Tetragonal Ca5Zn4Ge from first principles

The starting structure is a calculated one from the Alexandria database (agm006110502).

Structure relaxed by r2SCAN in our DFT code. Also run on that structure: the hybrid HSE06 (our DFT code). Relaxed separately: PBEsol (our DFT code) and the machine-learned potential PET-OMat-S.

Computing times, on virtual CPUs of a shared AMD EPYC server
Method | k-points | One run
r2SCAN (our DFT code) | 8×8×2 | 55 s on 1 CPU
r2SCAN (VASP) | 8×8×2 | not given
PBEsol (our DFT code) | 8×8×2 | 38 s on 1 CPU
r2SCAN+SOC (our DFT code) | 8×8×2 | 63 s on 2 CPUs
HSE06 (our DFT code) | 8×8×2 | 2.1 min on 6 CPUs
HSEsol (our DFT code) | 8×8×2 | 90 s on 6 CPUs
PET-OMat-S | n/a | under 1 s on 1 CPU
One run is the wall time to compute the 10-atom cell from scratch, at fixed geometry with those k-points, plus any analysis of its bands, orbitals and charges, which differs between methods.

HSE06 tends to make a metal's bands too wide and its moments too large, so a GGA is often nearer to measurement. The density of states is a broadened average over interpolated bands, and can be 20% or more from the value at the Fermi level itself.

The crystal is tetragonal (P4/mmm). Its primitive cell in extended XYZ format, in Å:
10
Lattice="3.6218 0 0 0 3.6218 0 0 0 18.3852" pbc="T T T"
Ca 0 0 0
Ca 0 0 3.691
Ca 0 0 14.694
Ca 0 0 7.379
Ca 0 0 11.006
Zn 1.811 1.811 1.824
Zn 1.811 1.811 16.561
Zn 1.811 1.811 5.499
Zn 1.811 1.811 12.887
Ge 1.811 1.811 9.193

Property | Method and value
Formation energy (eV/atom) | r2SCAN gives −0.304, PBEsol gives −0.284, PET-OMat-S gives −0.301
Volume per atom (Å³) | r2SCAN gives 24.12, PBEsol gives 23.32, PET-OMat-S gives 24.90
Bulk modulus (GPa) | PBEsol gives 40, PET-OMat-S gives 33
Density of states at E_F (states/eV per atom) | r2SCAN gives 0.60, HSE06 gives 0.52, PBEsol gives 0.65
Highest phonon at Γ (cm⁻¹) | PBEsol gives 187, PET-OMat-S gives 169

It has no band gap in r2SCAN, and the states at the Fermi level are mainly Zn p and Ca d. It has none in HSE06 or HSEsol either.

At 0 K, PBEsol finds no imaginary vibration at the zone centre.